Relaxed structures: BaAl2ZrO6

In BaAl2ZrO6, every Ba atom was replaced by Sr or Pb. Each began in the structure of BaAl2ZrO6, and the atoms and the lattice relaxed within its symmetry.

BaAl2ZrO6 (I-42m), unstable to distortion according to a learned potential, relaxed in rSCAN (GPAW):
{"group": "I-42m", "cell": {"a": 5.326, "c": 7.598}, "sites": [["Al", "4d", 0, 0.5, 0.25], ["Ba", "2a", 0, 0, 0], ["O", "4c", 0, 0.5, 0], ["O", "8i", 0.1847, 0.1847, 0.7102], ["Zr", "2b", 0, 0, 0.5]]}

SrAl2ZrO6 (I-42m), unstable to distortion according to a learned potential, relaxed in PBEsol (Quantum ESPRESSO):
{"group": "I-42m", "cell": {"a": 5.183, "c": 7.481}, "sites": [["Al", "4d", 0, 0.5, 0.25], ["O", "4c", 0, 0.5, 0], ["O", "8i", 0.1836, 0.1836, 0.7186], ["Sr", "2a", 0, 0, 0], ["Zr", "2b", 0, 0, 0.5]]}

SrAl2ZrO6 (I-42m), unstable to distortion according to a learned potential, relaxed in rSCAN (GPAW):
{"group": "I-42m", "cell": {"a": 5.204, "c": 7.488}, "sites": [["Al", "4d", 0, 0.5, 0.25], ["O", "4c", 0, 0.5, 0], ["O", "8i", 0.1836, 0.1836, 0.718], ["Sr", "2a", 0, 0, 0], ["Zr", "2b", 0, 0, 0.5]]}

PbAl2ZrO6 (I-42m), unstable to distortion according to a learned potential, relaxed in rSCAN (GPAW):
{"group": "I-42m", "cell": {"a": 5.231, "c": 7.557}, "sites": [["Al", "4d", 0, 0.5, 0.25], ["O", "4c", 0, 0.5, 0], ["O", "8i", 0.1826, 0.1826, 0.7161], ["Pb", "2a", 0, 0, 0], ["Zr", "2b", 0, 0, 0.5]]}

SrAl2ZrO6 (I-42m), held on the lattice of BaAl2ZrO6, relaxed in r2SCAN (VASP):
{"group": "I-42m", "cell": {"a": 5.312, "c": 7.602}, "sites": [["Al", "4d", 0, 0.5, 0.25], ["O", "4c", 0, 0.5, 0], ["O", "8i", 0.183, 0.183, 0.7168], ["Sr", "2a", 0, 0, 0], ["Zr", "2b", 0, 0, 0.5]]}

SrAl2ZrO6 (I-42m), held on the lattice of BaAl2ZrO6, relaxed in PBEsol (Quantum ESPRESSO):
{"group": "I-42m", "cell": {"a": 5.292, "c": 7.595}, "sites": [["Al", "4d", 0, 0.5, 0.25], ["O", "4c", 0, 0.5, 0], ["O", "8i", 0.1819, 0.1819, 0.7164], ["Sr", "2a", 0, 0, 0], ["Zr", "2b", 0, 0, 0.5]]}

SrAl2ZrO6 (I-42m), held on the lattice of BaAl2ZrO6, relaxed in rSCAN (GPAW):
{"group": "I-42m", "cell": {"a": 5.326, "c": 7.597}, "sites": [["Al", "4d", 0, 0.5, 0.25], ["O", "4c", 0, 0.5, 0], ["O", "8i", 0.1817, 0.1817, 0.7158], ["Sr", "2a", 0, 0, 0], ["Zr", "2b", 0, 0, 0.5]]}
